Relaxed structures: Ba3PtO4

In Ba3PtO4, every Ba atom was replaced by Ca or Sr. Each began in the structure of Ba3PtO4, and the atoms and the lattice relaxed within its symmetry.

Ba3PtO4 (I4/mmm), relaxed in PBEsol (Quantum ESPRESSO):
{"group": "I4/mmm", "cell": {"a": 6.358, "c": 7.046}, "sites": [["Ba", "2a", 0, 0, 0], ["Ba", "4d", 0, 0.5, 0.25], ["O", "8h", 0.2253, 0.2253, 0.5], ["Pt", "2b", 0, 0, 0.5]]}

Ca3PtO4 (I4/mmm), unstable to distortion according to a learned potential, relaxed in r2SCAN (VASP):
{"group": "I4/mmm", "cell": {"a": 5.9, "c": 6.291}, "sites": [["Ca", "2a", 0, 0, 0], ["Ca", "4d", 0, 0.5, 0.25], ["O", "8h", 0.2406, 0.2406, 0.5], ["Pt", "2b", 0, 0, 0.5]]}

Sr3PtO4 (I4/mmm), unstable to distortion according to a learned potential, relaxed in r2SCAN (VASP) (doubtful: two programs disagree under PBEsol):
{"group": "I4/mmm", "cell": {"a": 6.158, "c": 6.67}, "sites": [["O", "8h", 0.2331, 0.2331, 0.5], ["Pt", "2b", 0, 0, 0.5], ["Sr", "2a", 0, 0, 0], ["Sr", "4d", 0, 0.5, 0.25]]}

Sr3PtO4 (I4/mmm), held on the lattice of Ba3PtO4, relaxed in PBEsol (Quantum ESPRESSO):
{"group": "I4/mmm", "cell": {"a": 6.358, "c": 7.046}, "sites": [["O", "8h", 0.2303, 0.2303, 0.5], ["Pt", "2b", 0, 0, 0.5], ["Sr", "2a", 0, 0, 0], ["Sr", "4d", 0, 0.5, 0.25]]}
